Relaxed structures: Ge2Si

One point defect at a time was put into strained Ge2Si: Si-on-Ge antisite (next to 2 Ge and 2 Si); Ge vacancy (next to 4 Si). The perfect cell has 30 atoms. Its lattice was held, and the atoms relaxed.

A neutral Si-on-Ge antisite (next to 2 Ge and 2 Si) in Ge2Si (F222), under -1% of biaxial strain in the (110) plane ({100} on the underlying cubic axes), 30-atom cell, relaxed in PBEsol (GPAW):
30
Lattice="-2.644 7.8956 -2.825 -0.8813 2.6319 8.475 9.622 -2.6319 -2.825" pbc="T T T"
Ge 6.067 3.507 -4.241
Si 4.339 4.387 -2.819
Si 0.873 6.146 -2.825
Ge 6.953 0.86 -1.425
Ge 3.488 2.631 -1.413
Ge 0.024 4.392 -1.417
Ge 5.188 6.133 -1.4
Ge 8.739 -0.001 0
Si 5.225 1.743 -0.006
Si 1.756 3.522 0.001
Ge -1.762 5.269 -0.006
Si 3.473 7.041 0.026
Ge 4.376 -0.002 1.418
Ge 0.901 1.769 1.405
Ge 6.074 3.486 1.416
Ge 2.61 5.272 1.417
Ge -0.853 7.032 1.413
Si 2.632 0.882 2.818
Ge 7.847 2.601 2.847
Si 4.345 4.382 2.825
Si 0.869 6.144 2.832
Ge -2.64 7.892 2.831
Si 6.95 0.864 4.238
Ge 3.495 2.627 4.233
Ge 0.022 4.394 4.245
Ge 1.73 7.9 4.232
Ge -1.742 9.668 4.242
Ge 8.712 0.017 5.628
Si 5.25 1.734 5.624
Si 1.76 3.51 5.649

A neutral Ge vacancy (next to 4 Si) in Ge2Si (F222), under -1% of biaxial strain in the (110) plane ({100} on the underlying cubic axes), 30-atom cell, relaxed in PBEsol (GPAW):
29
Lattice="-2.644 7.8956 -2.825 -0.8813 2.6319 8.475 9.622 -2.6319 -2.825" pbc="T T T"
Ge 6.08 3.499 -4.238
Si 4.333 4.365 -2.797
Si 1.084 6.592 -2.716
Ge 6.978 0.832 -1.376
Ge 3.533 2.532 -1.391
Ge 0.134 4.59 -1.438
Ge 4.974 6.216 -1.358
Si 3.046 7.287 -0.092
Si 1.789 3.526 0
Ge 6.855 5.222 0
Ge -1.741 5.273 0.016
Si 5.057 1.281 0.092
Ge 1.108 1.68 1.438
Ge 5.951 3.297 1.358
Ge 2.583 5.37 1.391
Ge -0.87 7.102 1.386
Si 3.073 0.654 2.716
Ge -0.81 2.547 2.833
Si 4.325 4.388 2.797
Si 0.812 6.173 2.857
Ge 6.953 0.906 4.201
Ge 3.491 2.575 4.191
Ge -0.001 4.39 4.238
Ge 1.693 7.942 4.284
Ge -1.706 9.597 4.264
Si 1.722 3.456 5.618
Ge -1.757 5.374 5.642
Si 5.258 1.761 5.65
Ge -0.858 2.638 8.459
